Crystal record: LuTiCo11 (Imm2)

The starting structure is that of SmTiFe11 (Imm2), with Fe replaced by Co, and Sm replaced by Lu.

Method
VASP relaxed the atoms and the lattice in PBE, with PBE PAW potentials (Ti_pv, Co, Lu_3), a 520 eV cutoff, Gaussian smearing of 0.1 eV and 6×6×6 k-points along the computed cell's own vectors. The spins are collinear and spin–orbit coupling is left out, so no moment has an orbital part. An atom's moment is the part within a sphere round it, so the atoms' moments needn't add up to the cell's. In a test, such moments on V to Ni lay typically 0.2 to 0.4 μB from measured ordered moments.

Computing times, on virtual CPUs of a shared server
Method | k-points | Work | Runs | Total CPU time
PBE (VASP) | 6×6×6 | 1 cell of 13 atoms, relaxed | 5 | 57 h
A total includes any relaxation, mostly from another method's geometry, and further runs for band edges, spin states, other properties or references, whose cells and meshes can differ.

The PBE formation energy is against the pure elements, each relaxed by the same method, and has no fitted corrections. In a test on known compounds, such values lay typically 0.05 eV per atom from measured enthalpies, and over 0.18 in one case of ten. It doesn't show whether the crystal is stable against other compounds.

Structure
The crystal is orthorhombic, Imm2 (No. 44), with a = 4.656 Å, b = 8.293 Å, c = 8.278 Å. These and the sites are of the conventional cell, and the computed one has 13 atoms.

Element | Site | Position | Spin moment in PBE (μB)
Ti | 2a | 0, 0, 0.3698 | −0.60
Co | 8e | 0.2519, 0.2525, 0.2475 | 1.46
Co | 2b | 0, 1/2, 0.2763 | 1.47
Co | 2b | 1/2, 0, 0.2187 | 1.29
Co | 4d | 0, 0.2852, 0.5005 | 1.48
Co | 2a | 0, 0, 0.6483 | 1.34
Co | 4d | 0, 0.3577, 0.0016 | 1.64
Lu | 2a | 0, 0, 0.9926 | −0.30

Results
Net spin moment of the 13-atom cell: PBE gives 14.93 μB
Formation energy: PBE gives −0.148 eV/atom
Volume: PBE gives 12.29 Å³ per atom

In PBE the state given has antiparallel spins that don't cancel, and no gap or one of under 0.1 eV. Its spins started with sizes of 2.5 μB on Co. The crystal was first relaxed from a start with parallel spins, and one other pattern of signs was then tried at that geometry. That ended with much the same moments as the first. An order that wasn't tried may lie lower. The relaxation kept the symmetry of the atoms and their starting spins. Any distortions of under 0.02 Å were then averaged out.